Relaxed structures: HfZrS3Se

Sheets with different numbers of (100) layers were taken from layered HfZrS3Se, stacked as in the bulk. Indices refer to the conventional cell of the ordered crystal (Cm). Each sheet stands free in vacuum, and its atoms and in-plane lattice relaxed.

A sheet of HfZrS3Se (Cm), 1 layer, relaxed in PBE+D3(BJ) (GPAW):
6
Lattice="6.328 0 0 0 3.6609 0 0 0 16.0753" pbc="T T F"
Se 2.114 0 6.491
S 5.268 1.83 6.691
Zr 6.318 0 8.138
Hf 3.178 1.83 8.142
S 4.193 0 9.573
S 1.076 1.83 9.57

A sheet of HfZrS3Se (Cm), 2 layers, relaxed in PBE+D3(BJ) (GPAW):
12
Lattice="6.3169 0 0 0 3.6545 0 0 0 21.9123" pbc="T T F"
Se 2.109 0 6.471
S 5.263 1.827 6.675
Zr 6.309 0 8.127
Hf 3.173 1.827 8.121
S 4.183 0 9.555
S 1.079 1.827 9.557
Se 5.272 1.827 12.355
S 2.094 0 12.534
Hf 0.013 0 14.002
Zr 3.145 1.827 13.982
S 4.225 0 15.421
S 1.03 1.827 15.433
